Relaxed structures: CsAu

In CsAu, every Cs atom was replaced by Li or Rb. Each began in the structure of CsAu, and the atoms and the lattice relaxed within its symmetry.

RbAu (Pm-3m), held on the lattice of CsAu, relaxed in PBEsol (ABINIT):
{"group": "Pm-3m", "cell": {"a": 4.173}, "sites": [["Au", "1b", 0.5, 0.5, 0.5], ["Rb", "1a", 0, 0, 0]]}
